Relaxed structures: Nb2S2SeTe

The S and Te atoms of Nb2S2SeTe were arranged in different patterns on the sites that they share. All patterns used one cell of 12 atoms with 6 of these sites, and the atoms and the lattice relaxed.

Nb2S2SeTe (P3m1), P3m1 order with 23% unlike pairs, relaxed in PBE+D3(BJ) (GPAW):
{"group": "P3m1", "cell": {"a": 3.393, "c": 12.458}, "sites": [["Nb", "1a", 0, 0, 0.756], ["Nb", "1c", "2/3", "1/3", 0.2348], ["S", "1c", "2/3", "1/3", 0.6332], ["S", "1c", "2/3", "1/3", 0.8788], ["Se", "1a", 0, 0, 0.1027], ["Te", "1a", 0, 0, 0.3945]]}

Nb2S2SeTe (P3m1), P3m1 order with 31% unlike pairs, relaxed in PBE+D3(BJ) (GPAW):
{"group": "P3m1", "cell": {"a": 3.404, "c": 12.485}, "sites": [["Nb", "1a", 0, 0, 0.2509], ["Nb", "1b", "1/3", "2/3", 0.7692], ["S", "1a", 0, 0, 0.8849], ["S", "1b", "1/3", "2/3", 0.3711], ["Se", "1b", "1/3", "2/3", 0.1141], ["Te", "1a", 0, 0, 0.6096]]}

Nb2S2SeTe (P3m1), P3m1 order with 27% unlike pairs, relaxed in PBE+D3(BJ) (GPAW):
{"group": "P3m1", "cell": {"a": 3.404, "c": 24.858}, "sites": [["Nb", "1a", 0, 0, 0.3816], ["Nb", "1a", 0, 0, 0.8756], ["Nb", "1b", "1/3", "2/3", 0.1215], ["Nb", "1b", "1/3", "2/3", 0.6155], ["S", "1a", 0, 0, 0.0604], ["S", "1a", 0, 0, 0.1833], ["S", "1a", 0, 0, 0.5576], ["S", "1b", "1/3", "2/3", 0.8151], ["Se", "1b", "1/3", "2/3", 0.4475], ["Se", "1b", "1/3", "2/3", 0.9443], ["Te", "1a", 0, 0, 0.6956], ["Te", "1b", "1/3", "2/3", 0.302]]}

Nb2S2SeTe (P3m1), P3m1 order with 8% unlike pairs, relaxed in PBE+D3(BJ) (GPAW):
{"group": "P3m1", "cell": {"a": 3.419, "c": 12.295}, "sites": [["Nb", "1a", 0, 0, 0.72], ["Nb", "1c", "2/3", "1/3", 0.2712], ["S", "1a", 0, 0, 0.3904], ["S", "1c", "2/3", "1/3", 0.6049], ["Se", "1a", 0, 0, 0.1314], ["Te", "1c", "2/3", "1/3", 0.8822]]}
